Relaxed structures: CoAl

In CoAl, one Co atom in 16 was replaced by Fe, Ga or Ru. All runs used one cell of 32 atoms, in which the atoms and the lattice relaxed.

Fe substituting for Co in CoAl (R-3m), 1 in 16, spin-polarized, relaxed in PBEsol (VASP):
{"group": "R-3m", "cell": {"a": 10.722, "c": 11.561}, "sites": [["Al", "3a", 0, 0, 0], ["Al", "9e", 0, 0.5, 0], ["Al", "18f", 0, 0.2502, 0], ["Al", "18h", 0.0839, 0.1679, 0.67], ["Co", "9d", 0, 0.5, 0.5], ["Co", "18g", 0, 0.2476, 0.5], ["Co", "18h", 0.0837, 0.1675, 0.1658], ["Fe", "3b", 0, 0, 0.5]]}

Ga substituting for Co in CoAl (R-3m), 1 in 16, spin-polarized, relaxed in PBEsol (VASP):
{"group": "R-3m", "cell": {"a": 10.722, "c": 11.659}, "sites": [["Al", "3a", 0, 0, 0], ["Al", "9e", 0, 0.5, 0], ["Al", "18f", 0, 0.2497, 0], ["Al", "18h", 0.0856, 0.1712, 0.675], ["Co", "9d", 0, 0.5, 0.5], ["Co", "18g", 0, 0.2487, 0.5], ["Co", "18h", 0.0847, 0.1693, 0.1654], ["Ga", "3b", 0, 0, 0.5]]}

Ru substituting for Co in CoAl (R-3m), 1 in 16, spin-polarized, relaxed in PBEsol (VASP):
{"group": "R-3m", "cell": {"a": 10.754, "c": 11.551}, "sites": [["Al", "3b", 0, 0, 0.5], ["Al", "9d", 0, 0.5, 0.5], ["Al", "18g", 0, 0.2496, 0.5], ["Al", "18h", 0.0843, 0.1686, 0.1699], ["Co", "9e", 0, 0.5, 0], ["Co", "18f", 0, 0.2512, 0], ["Co", "18h", 0.0837, 0.1674, 0.666], ["Ru", "3a", 0, 0, 0]]}
